Relaxed structures: V2GaC

In V2GaC, one C atom in 8 was replaced by S, Cl or Se. All runs used one cell of 32 atoms, in which the atoms and the lattice relaxed.

S substituting for C in V2GaC (P63/mmc), 1 in 8, relaxed in r2SCAN:
{"group": "P-3m1", "cell": {"a": 5.924, "c": 12.762}, "sites": [["C", "1b", 0, 0, 0.5], ["C", "3e", 0, 0.5, 0], ["C", "3f", 0, 0.5, 0.5], ["Ga", "2d", "1/3", "2/3", 0.7444], ["Ga", "6i", 0.1688, 0.3376, 0.2515], ["S", "1a", 0, 0, 0], ["V", "2d", "1/3", "2/3", 0.085], ["V", "2d", "1/3", "2/3", 0.416], ["V", "6i", 0.1661, 0.3322, 0.5847], ["V", "6i", 0.1777, 0.3553, 0.9087]]}

S substituting for C in V2GaC (P63/mmc), 1 in 8, relaxed in PBEsol:
{"group": "P-3m1", "cell": {"a": 5.883, "c": 12.72}, "sites": [["C", "1b", 0, 0, 0.5], ["C", "3e", 0, 0.5, 0], ["C", "3f", 0, 0.5, 0.5], ["Ga", "2d", "1/3", "2/3", 0.7443], ["Ga", "6i", 0.1685, 0.337, 0.2515], ["S", "1a", 0, 0, 0], ["V", "2d", "1/3", "2/3", 0.085], ["V", "2d", "1/3", "2/3", 0.4159], ["V", "6i", 0.1662, 0.3324, 0.5846], ["V", "6i", 0.1779, 0.3558, 0.9088]]}

Cl substituting for C in V2GaC (P63/mmc), 1 in 8, relaxed in r2SCAN:
{"group": "P-3m1", "cell": {"a": 5.922, "c": 12.767}, "sites": [["C", "1b", 0, 0, 0.5], ["C", "3e", 0, 0.5, 0], ["C", "3f", 0, 0.5, 0.5], ["Cl", "1a", 0, 0, 0], ["Ga", "2d", "1/3", "2/3", 0.7444], ["Ga", "6i", 0.1688, 0.3375, 0.2516], ["V", "2d", "1/3", "2/3", 0.0849], ["V", "2d", "1/3", "2/3", 0.4156], ["V", "6i", 0.1662, 0.3324, 0.5847], ["V", "6i", 0.1788, 0.3577, 0.9087]]}

Cl substituting for C in V2GaC (P63/mmc), 1 in 8, relaxed in PBEsol:
{"group": "P-3m1", "cell": {"a": 5.881, "c": 12.719}, "sites": [["C", "1b", 0, 0, 0.5], ["C", "3e", 0, 0.5, 0], ["C", "3f", 0, 0.5, 0.5], ["Cl", "1a", 0, 0, 0], ["Ga", "2d", "1/3", "2/3", 0.7446], ["Ga", "6i", 0.1685, 0.3369, 0.2517], ["V", "2d", "1/3", "2/3", 0.0849], ["V", "2d", "1/3", "2/3", 0.4156], ["V", "6i", 0.1663, 0.3326, 0.5846], ["V", "6i", 0.1785, 0.3569, 0.9089]]}

Se substituting for C in V2GaC (P63/mmc), 1 in 8, relaxed in r2SCAN:
{"group": "P-3m1", "cell": {"a": 5.954, "c": 12.847}, "sites": [["C", "1b", 0, 0, 0.5], ["C", "3e", 0, 0.5, 0], ["C", "3f", 0, 0.5, 0.5], ["Ga", "2d", "1/3", "2/3", 0.7398], ["Ga", "6i", 0.1701, 0.3401, 0.2526], ["Se", "1a", 0, 0, 0], ["V", "2d", "1/3", "2/3", 0.0843], ["V", "2d", "1/3", "2/3", 0.4171], ["V", "6i", 0.1657, 0.3315, 0.5838], ["V", "6i", 0.1856, 0.3713, 0.9049]]}

Se substituting for C in V2GaC (P63/mmc), 1 in 8, relaxed in PBEsol:
{"group": "P-3m1", "cell": {"a": 5.912, "c": 12.795}, "sites": [["C", "1b", 0, 0, 0.5], ["C", "3e", 0, 0.5, 0], ["C", "3f", 0, 0.5, 0.5], ["Ga", "2d", "1/3", "2/3", 0.74], ["Ga", "6i", 0.1695, 0.339, 0.2526], ["Se", "1a", 0, 0, 0], ["V", "2d", "1/3", "2/3", 0.0845], ["V", "2d", "1/3", "2/3", 0.417], ["V", "6i", 0.1659, 0.3317, 0.5838], ["V", "6i", 0.1853, 0.3705, 0.9049]]}
